Relaxed structures: HfTi3N4

The amount of P in HfTi3N4 was varied, by putting it in place of one N atom (site 2 of 3) in cells of 32, 16 and 8 atoms. In each cell the atoms and the lattice relaxed.

P substituting for N (site 2 of 3) in HfTi3N4 (Pmmm), 6.25% P, relaxed in PBEsol (VASP):
{"group": "Fmmm", "cell": {"a": 8.751, "b": 12.241, "c": 12.275}, "sites": [["Hf", "8e", 0.25, 0.25, 0], ["Hf", "8g", 0.2326, 0, 0], ["N", "4a", 0, 0, 0], ["N", "8c", 0, 0.25, 0.25], ["N", "8h", 0, 0.2474, 0], ["N", "8i", 0, 0, 0.2482], ["N", "32p", 0.2476, 0.1258, 0.1292], ["P", "4b", 0, 0, 0.5], ["Ti", "8d", 0.25, 0, 0.25], ["Ti", "8f", 0.25, 0.25, 0.25], ["Ti", "16m", 0, 0.1269, 0.1322], ["Ti", "16m", 0, 0.1309, 0.3618]]}

P substituting for N (site 2 of 3) in HfTi3N4 (Pmmm), 12.5% P, relaxed in PBEsol (VASP):
{"group": "Fmmm", "cell": {"a": 6.147, "b": 8.906, "c": 12.453}, "sites": [["Hf", "8h", 0, 0.2312, 0], ["N", "4a", 0, 0, 0], ["N", "8i", 0, 0, 0.2527], ["N", "16j", 0.25, 0.25, 0.1297], ["P", "4b", 0, 0, 0.5], ["Ti", "8c", 0, 0.25, 0.25], ["Ti", "16n", 0.2418, 0, 0.1401]]}

P substituting for N (site 2 of 3) in HfTi3N4 (Pmmm), 25% P, relaxed in PBEsol (VASP):
8
Lattice="3.0827 0 0 0 4.6752 0 0 0 6.35" pbc="T T T"
P 1.541 0 0
Hf 1.541 2.338 0
N 0 2.338 1.674
Ti 0 0 1.836
N 1.541 0 3.175
Ti 1.541 2.338 3.175
Ti 0 0 4.514
N 0 2.338 4.676
